Relaxed structures: Pb7SSe5Te

One point defect at a time was put into Pb7SSe5Te: Se vacancy (site 1 of 5); Se vacancy (site 2 of 5); Pb vacancy (site 5 of 7). The perfect cell has 42 atoms. Its lattice was held, and the atoms relaxed.

Pb7SSe5Te (Cm), relaxed in r2SCAN:
{"group": "Cm", "cell": {"a": 7.593, "b": 4.384, "c": 25.167, "beta": 95.77}, "sites": [["Pb", "2a", 0.07, 0.5, 0.7098], ["Pb", "2a", 0.1454, 0, 0.4364], ["Pb", "2a", 0.2117, 0.5, 0.1351], ["Pb", "2a", 0.284, 0, 0.8519], ["Pb", "2a", 0.3593, 0.5, 0.5783], ["Pb", "2a", 0.4316, 0, 0.2949], ["Pb", "2a", 0.4979, 0.5, 0.9937], ["S", "2a", 0.2147, 0, 0.644], ["Se", "2a", 0.0024, 0.5, 0.5071], ["Se", "2a", 0.141, 0.5, 0.9229], ["Se", "2a", 0.2885, 0.5, 0.3653], ["Se", "2a", 0.3549, 0, 0.0647], ["Se", "2a", 0.427, 0.5, 0.781], ["Te", "2a", 0.0717, 0, 0.215]]}

Pb7SSe5Te (Cm), relaxed in PBEsol:
{"group": "Cm", "cell": {"a": 7.497, "b": 4.328, "c": 24.855, "beta": 95.77}, "sites": [["Pb", "2a", 0.0699, 0.5, 0.7096], ["Pb", "2a", 0.1455, 0, 0.4366], ["Pb", "2a", 0.2117, 0.5, 0.1349], ["Pb", "2a", 0.2839, 0, 0.8517], ["Pb", "2a", 0.3594, 0.5, 0.5785], ["Pb", "2a", 0.4317, 0, 0.2951], ["Pb", "2a", 0.4979, 0.5, 0.9935], ["S", "2a", 0.2147, 0, 0.644], ["Se", "2a", 0.0024, 0.5, 0.5073], ["Se", "2a", 0.1409, 0.5, 0.9228], ["Se", "2a", 0.2885, 0.5, 0.3654], ["Se", "2a", 0.3549, 0, 0.0647], ["Se", "2a", 0.427, 0.5, 0.7808], ["Te", "2a", 0.0717, 0, 0.215]]}

A neutral Se vacancy (site 1 of 5) in Pb7SSe5Te (Cm), 42-atom cell, relaxed in r2SCAN:
41
Lattice="0 7.5928 0 6.5756 -3.7964 0 -2.1919 -1.2655 -25.0396" pbc="T T T"
Se 4.422 -2.509 -23.519
Se 2.19 1.219 -23.511
Se -0.041 5.084 -23.511
Pb 0 0 -21.691
Pb 4.384 -0.001 -21.691
Pb 2.192 3.796 -21.678
Te 2.19 -1.275 -19.711
Te 0.009 2.536 -19.714
Te 4.374 2.534 -19.711
Pb 4.386 -2.53 -17.659
Pb 2.193 1.265 -17.658
Pb 0 5.063 -17.658
Se -0.002 0.001 -15.922
Se 4.383 -0.002 -15.922
Se 2.195 3.798 -15.929
Pb 2.207 -1.271 -14.091
Pb -0.011 2.524 -14.089
Pb 4.387 2.547 -14.091
Se 4.389 -2.528 -12.379
Se 2.192 1.261 -12.328
Se -0.004 5.064 -12.328
Pb 0.013 -0.005 -10.511
Pb 4.385 0.014 -10.511
Pb 2.182 3.79 -10.508
S 2.126 -1.231 -8.89
S 4.38 2.457 -8.89
S 0.073 2.573 -8.89
Pb 4.381 -2.532 -7.159
Pb 2.192 1.268 -7.21
Pb 0.002 5.061 -7.21
Se -0.033 0.02 -5.433
Se 4.384 -0.038 -5.433
Se 2.229 3.818 -5.435
Pb 2.398 -1.383 -3.622
Pb -0.217 2.406 -3.614
Pb 4.385 2.768 -3.622
Se 2.188 1.267 -1.961
Se 0 5.058 -1.961
Pb 0.064 -0.039 -0.229
Pb 4.382 0.074 -0.229
Pb 2.126 3.759 -0.229

A neutral Se vacancy (site 1 of 5) in Pb7SSe5Te (Cm), 42-atom cell, relaxed in PBEsol:
41
Lattice="0 7.4968 0 6.4924 -3.7484 0 -2.1641 -1.2495 -24.7291" pbc="T T T"
Se 4.359 -2.481 -23.233
Se 2.161 1.215 -23.222
Se -0.032 5.013 -23.222
Pb 2.168 3.751 -21.478
Pb -0.001 0.001 -21.426
Pb 4.329 -0.002 -21.426
Te 2.162 -1.257 -19.465
Te 0.006 2.503 -19.469
Te 4.321 2.501 -19.465
Pb 4.337 -2.494 -17.456
Pb 2.165 1.242 -17.453
Pb -0.006 5.002 -17.453
Se 0.001 -0.002 -15.713
Se 4.327 0.002 -15.713
Se 2.161 3.747 -15.721
Pb 2.167 -1.254 -13.928
Pb 0.004 2.501 -13.927
Pb 4.326 2.504 -13.928
Se 4.334 -2.496 -12.178
Se 2.164 1.243 -12.171
Se -0.006 5.001 -12.171
Pb 0.001 0.001 -10.388
Pb 4.33 0 -10.388
Pb 2.163 3.748 -10.388
S 2.154 -1.248 -8.758
S 0.016 2.508 -8.756
S 4.324 2.49 -8.758
Pb 4.325 -2.501 -7.094
Pb 2.163 1.251 -7.132
Pb 0 4.996 -7.132
Se 0.024 -0.011 -5.337
Se 4.33 0.026 -5.337
Se 2.141 3.735 -5.331
Pb 2.244 -1.294 -3.584
Pb -0.086 2.449 -3.579
Pb 4.33 2.591 -3.584
Se 2.161 1.254 -1.921
Se 0.002 4.993 -1.921
Pb 6.458 -3.73 -0.235
Pb 4.327 -0.039 -0.235
Pb 2.204 3.771 -0.24

A neutral Se vacancy (site 2 of 5) in Pb7SSe5Te (Cm), 42-atom cell, relaxed in r2SCAN:
41
Lattice="0 7.5928 0 6.5756 -3.7964 0 -2.1919 -1.2655 -25.0396" pbc="T T T"
Se 4.354 -2.515 -23.463
Se 2.191 1.232 -23.463
Se 0.029 5.079 -23.465
Pb 0.001 0 -21.659
Pb 4.384 0 -21.657
Pb 2.193 3.797 -21.659
Te 2.193 -1.265 -19.687
Te 0 2.531 -19.668
Te 4.384 2.531 -19.668
Pb 4.388 -2.521 -17.636
Pb 2.202 1.264 -17.636
Pb -0.012 5.055 -17.636
Se -0.004 0.003 -15.873
Se 4.388 0.002 -15.928
Se 2.192 3.792 -15.873
Pb 2.186 -1.269 -14.071
Pb 0.007 2.528 -14.075
Pb 4.385 2.538 -14.075
Se 4.382 -2.615 -12.315
Se 2.118 1.306 -12.315
Se 0.077 5.106 -12.314
Pb 4.383 0 -10.557
Pb 0.001 0 -10.484
Pb 2.192 3.798 -10.484
S 2.305 -1.2 -8.893
S 4.384 2.406 -8.893
S -0.108 2.594 -8.893
Pb 4.384 -2.193 -7.19
Pb 2.485 1.097 -7.19
Pb -0.298 4.89 -7.186
Se 0 -0.003 -5.495
Se 2.189 3.798 -5.495
Pb 2.077 -1.332 -3.779
Pb 0.112 2.464 -3.779
Pb 4.382 2.662 -3.779
Se 4.383 -2.595 -1.999
Se 2.136 1.297 -1.999
Se 0.054 5.093 -2.004
Pb 0 -0.001 -0.198
Pb 4.383 0 -0.153
Pb 2.191 3.797 -0.198

A neutral Se vacancy (site 2 of 5) in Pb7SSe5Te (Cm), 42-atom cell, relaxed in PBEsol:
41
Lattice="0 7.4968 0 6.4924 -3.7484 0 -2.1641 -1.2495 -24.7291" pbc="T T T"
Se 4.327 -2.499 -23.186
Se 2.163 1.249 -23.186
Se -0.001 4.997 -23.19
Pb -0.003 0.002 -21.418
Pb 4.333 0.003 -21.419
Pb 2.164 3.745 -21.418
Te 2.162 -1.251 -19.432
Te 0.001 2.498 -19.432
Te 4.328 2.5 -19.432
Pb 4.326 -2.496 -17.427
Pb 2.165 1.246 -17.427
Pb 0.002 4.999 -17.426
Se -0.004 0.002 -15.68
Se 4.332 0.002 -15.681
Se 2.164 3.743 -15.68
Pb 2.161 -1.251 -13.898
Pb 0.003 2.499 -13.9
Pb 4.329 2.502 -13.9
Se 4.327 -2.496 -12.137
Se 2.166 1.246 -12.137
Se 0 4.998 -12.134
Pb 0.001 -0.001 -10.36
Pb 4.327 -0.001 -10.362
Pb 2.164 3.75 -10.36
S 2.136 -1.266 -8.712
S 0.029 2.484 -8.72
S 4.33 2.532 -8.72
Pb 4.33 -2.441 -7.102
Pb 2.215 1.222 -7.102
Pb -0.053 4.967 -7.1
Se 0.002 -0.005 -5.423
Se 2.161 3.752 -5.423
Pb 2.223 -1.215 -3.745
Pb 4.327 2.438 -3.739
Pb -0.053 2.528 -3.739
Se 4.325 -2.53 -2.001
Se 2.136 1.262 -2.001
Se 0.027 5.013 -2.01
Pb 0.001 -0.001 -0.201
Pb 4.331 0.002 -0.238
Pb 2.163 3.75 -0.201

A neutral Pb vacancy (site 5 of 7) in Pb7SSe5Te (Cm), 42-atom cell, relaxed in r2SCAN:
41
Lattice="0 7.5928 0 6.5756 -3.7964 0 -2.1919 -1.2655 -25.0396" pbc="T T T"
Se 4.386 -2.538 -23.437
Se 2.198 1.269 -23.439
Se -0.005 5.067 -23.437
Pb 0.008 0.005 -21.602
Pb 4.392 0.004 -21.599
Pb 2.199 3.802 -21.599
Te 4.384 2.531 -19.74
Te 2.194 -1.261 -19.638
Te 0.004 2.531 -19.638
Pb 4.385 -2.54 -17.526
Pb 2.195 1.267 -17.522
Pb -0.007 5.067 -17.526
Se 4.388 -0.096 -15.919
Se 0.076 0.044 -15.924
Se 2.111 3.848 -15.919
Pb 2.19 -1.274 -14.073
Pb -0.009 2.534 -14.073
Se 4.372 -2.439 -12.33
Se 2.114 1.22 -12.325
Se 0.073 5.006 -12.33
Pb 0.008 0.005 -10.672
Pb 4.37 -0.017 -10.672
Pb 2.17 3.793 -10.672
S 2.18 -1.26 -8.926
S -0.001 2.518 -8.926
S 4.386 2.532 -8.819
Pb 4.385 -2.557 -7.33
Pb 2.209 1.275 -7.329
Pb -0.022 5.076 -7.33
Se -0.006 -0.003 -5.48
Se 4.382 0.006 -5.476
Se 2.196 3.792 -5.476
Pb 2.197 -1.266 -3.734
Pb 0.002 2.536 -3.734
Pb 4.389 2.534 -3.742
Se 4.386 -2.533 -1.934
Se 2.189 1.264 -1.934
Se 0 5.065 -1.934
Pb 4.395 0.004 -0.155
Pb 2.201 3.804 -0.155
Pb 0.005 0.003 -0.139

A neutral Pb vacancy (site 5 of 7) in Pb7SSe5Te (Cm), 42-atom cell, relaxed in PBEsol:
41
Lattice="0 7.4968 0 6.4924 -3.7484 0 -2.1641 -1.2495 -24.7291" pbc="T T T"
Se 4.332 -2.499 -23.138
Se 2.166 1.251 -23.14
Se 0.002 5.001 -23.138
Pb 0.008 0.004 -21.339
Pb 4.336 0.001 -21.337
Pb 2.168 3.755 -21.337
Te 4.33 2.5 -19.468
Te 2.167 -1.244 -19.38
Te 0.006 2.498 -19.38
Pb 4.329 -2.513 -17.314
Pb 2.177 1.257 -17.307
Pb -0.012 5.006 -17.314
Se 4.333 -0.084 -15.702
Se 0.071 0.041 -15.709
Se 2.093 3.795 -15.702
Pb 2.163 -1.256 -13.899
Pb -0.006 2.501 -13.899
Se 4.316 -2.427 -12.18
Se 2.101 1.213 -12.177
Se 0.056 4.951 -12.18
Pb -0.002 -0.001 -10.534
Pb 4.319 -0.006 -10.526
Pb 2.155 3.743 -10.526
S 2.152 -1.245 -8.818
S -0.002 2.486 -8.818
S 4.329 2.5 -8.744
Pb 4.327 -2.515 -7.245
Pb 2.174 1.255 -7.245
Pb -0.015 5.005 -7.245
Se -0.001 -0.001 -5.427
Se 4.326 0 -5.422
Se 2.163 3.746 -5.422
Pb 2.167 -1.251 -3.691
Pb 0 2.502 -3.691
Pb 4.334 2.502 -3.699
Se 4.334 -2.506 -1.914
Se 2.162 1.248 -1.915
Se -0.003 5.007 -1.914
Pb 4.338 0.003 -0.155
Pb 2.172 3.755 -0.155
Pb 0.002 0.001 -0.139
